Relaxed structures: Co2SiGe

A uniaxial stress strained Co2SiGe along [110]. Positive strain is tensile. Indices refer to the conventional cell of the ordered crystal (P4/mmm). On the cubic axes of the simpler crystal in which Ge and Si aren't told apart, [110] is of the type <100>. The atoms and the rest of the lattice relaxed, so that the only stress is the imposed one.

Co2SiGe (P4/mmm), spin-polarized, relaxed in PBEsol (GPAW):
{"group": "P4/mmm", "cell": {"a": 4.011, "c": 2.808}, "sites": [["Co", "2f", 0, 0.5, 0], ["Ge", "1d", 0.5, 0.5, 0.5], ["Si", "1b", 0, 0, 0.5]]}

Co2SiGe (P4/mmm), -2% uniaxial strain along [110], spin-polarized, relaxed in PBEsol (GPAW):
{"group": "Cmmm", "cell": {"a": 5.555, "b": 5.856, "c": 2.774}, "sites": [["Co", "4e", 0.25, 0.25, 0], ["Ge", "2d", 0, 0, 0.5], ["Si", "2c", 0, 0.5, 0.5]]}

Co2SiGe (P4/mmm), -1% uniaxial strain along [110], spin-polarized, relaxed in PBEsol (GPAW):
{"group": "Cmmm", "cell": {"a": 5.57, "b": 5.612, "c": 2.892}, "sites": [["Co", "4e", 0.25, 0.25, 0], ["Ge", "2d", 0, 0, 0.5], ["Si", "2c", 0, 0.5, 0.5]]}

Co2SiGe (P4/mmm), +1% uniaxial strain along [110], spin-polarized, relaxed in PBEsol (GPAW):
{"group": "Cmmm", "cell": {"a": 5.617, "b": 5.725, "c": 2.805}, "sites": [["Co", "4e", 0.25, 0.25, 0], ["Ge", "2d", 0, 0, 0.5], ["Si", "2c", 0, 0.5, 0.5]]}

Co2SiGe (P4/mmm), +2% uniaxial strain along [110], spin-polarized, relaxed in PBEsol (GPAW):
{"group": "Cmmm", "cell": {"a": 5.586, "b": 5.782, "c": 2.791}, "sites": [["Co", "4e", 0.25, 0.25, 0], ["Ge", "2d", 0, 0, 0.5], ["Si", "2c", 0, 0.5, 0.5]]}

Co2SiGe (P4/mmm), +2% uniaxial strain along [110], other dimensions held, spin-polarized, relaxed in PBEsol (GPAW):
{"group": "Cmmm", "cell": {"a": 5.668, "b": 5.782, "c": 2.812}, "sites": [["Co", "4e", 0.25, 0.25, 0], ["Ge", "2d", 0, 0, 0.5], ["Si", "2c", 0, 0.5, 0.5]]}
